Computed properties of TlGaSSe (P4/mmm)

TlGaSSe was built from TlInSSe (Pmm2; itself made from PbS by substitution) by replacing In by Ga.

How was it computed?
We optimised the atoms and lattice with plane-wave PBE in VASP, keeping the symmetry. For comparison we relaxed it with the machine-learned potential PET-OMat-S.

Computing times, on virtual CPUs of a shared server
Method | k-points | One run
PBE (VASP) | 9×6×9 | not given
r2SCAN (GPAW) | 9×6×9 | 2.4 min on 2 CPUs
PET-OMat-S | n/a | under 1 s on 1 CPU
One run is the wall time to compute the 4-atom cell from scratch, at fixed geometry with those k-points, plus any analysis of its bands, orbitals and charges, which differs between methods.

A machine-learned potential finds that this structure, once disturbed, distorts and gains at least 244 meV per atom. The density of states is a broadened average over interpolated bands, and can be 20% or more from the value at the Fermi level itself. The formation energy's elemental references include the S8 molecule. The Fermi velocity is from interpolated bands, which at times puts it 10 to 20% too low.

Where are the atoms?
The crystal is tetragonal (P4/mmm). Its primitive cell in extended XYZ format, in Å:
4
Lattice="0 0 -3.9772 0 5.9482 0 3.9772 0 0" pbc="T T T"
S 2.983 0 -1.989
Se 0.994 2.974 0
Ga 2.983 2.974 -1.989
Tl 0.994 0 0

What is known of its stability?
At 0 K, PBE finds it unstable, with imaginary vibration at the zone centre (down to 121i cm⁻¹).

What does the calculation predict?
Property | PBE | PET-OMat-S
Formation energy (eV/atom) | −0.230 | −0.236
Volume per atom (Å³) | 23.52 | 23.59
Bulk modulus (GPa) | n/a | 51
Density of states at E_F (states/eV per atom) | 0.44 | n/a
Highest phonon at Γ (cm⁻¹) | 179 | 180
Mean Fermi velocity (10⁵ m/s) | 8.4 | n/a

It has no band gap in PBE.